Ac3O4Cl (P4/mmm)

Ac3O4Cl was derived from Ac3O4I (P4/mmm) by replacing I by Cl.

The geometry is from r2SCAN (our DFT code, 590 eV cutoff) under symmetry constraints. Values from the hybrid HSE06 (VASP) and PBEsol (VASP) follow a separate relaxation.

Computing times, on virtual CPUs of a shared Intel Xeon server
Method | k-points | One run
r2SCAN (our DFT code) | 6×6×3 | 2.7 min on 1 CPU
PBEsol (VASP) | 6×6×3 | not given
r2SCAN (our DFT code, second run) | 6×6×3 | 94 s on 1 CPU
MS-PBEl (VASP) | 6×6×3 | not given
sX-LDA (VASP) | 4×4×2 | not given
HSE06 (VASP) | 4×4×2 | not given
One run is the wall time to compute the 8-atom cell from scratch, at fixed geometry with those k-points, plus any analysis of its bands, orbitals and charges, which differs between methods. Semilocal runs correct the energies, forces and stresses of sX-LDA (VASP) and HSE06 (VASP) for a coarse k-mesh, and a single run's time leaves them out.

A machine-learned potential finds that this structure, once disturbed, distorts and gains at least 18 meV per atom. Spin-orbit coupling is left out of the properties listed below, though the crystal holds Ac. The HSE06 k-mesh is coarse, which can put its gap about 0.05 eV off.

data_Ac3O4Cl
_symmetry_space_group_name_H-M 'P4/mmm'
_symmetry_Int_Tables_number 123
_cell_length_a 4.211
_cell_length_b 4.211
_cell_length_c 9.69
_cell_angle_alpha 90
_cell_angle_beta 90
_cell_angle_gamma 90
loop_
_atom_site_label
_atom_site_fract_x
_atom_site_fract_y
_atom_site_fract_z
O1 0 0.5 0.1606
Cl1 0 0 0.5
Ac1 0 0 0
Ac2 0.5 0.5 0.2744

At 0 K, r2SCAN finds a vibration that is very soft or unstable.

Band gap (eV): r2SCAN gives 2.83, HSE06 gives 3.62, PBEsol gives 2.27
Formation energy (eV/atom): r2SCAN gives −3.511, HSE06 gives −3.375, PBEsol gives −3.297
Volume per atom (Å³): r2SCAN gives 21.48, HSE06 gives 21.58, PBEsol gives 20.72
Harmonic-mean electron mass (m_e): r2SCAN gives 0.467, HSE06 gives 0.461
Harmonic-mean hole mass (m_e): r2SCAN gives 1.78, HSE06 gives 1.61

In r2SCAN the gap is indirect; the valence edge is mainly O p; the conduction edge is mainly Ac s and Ac d.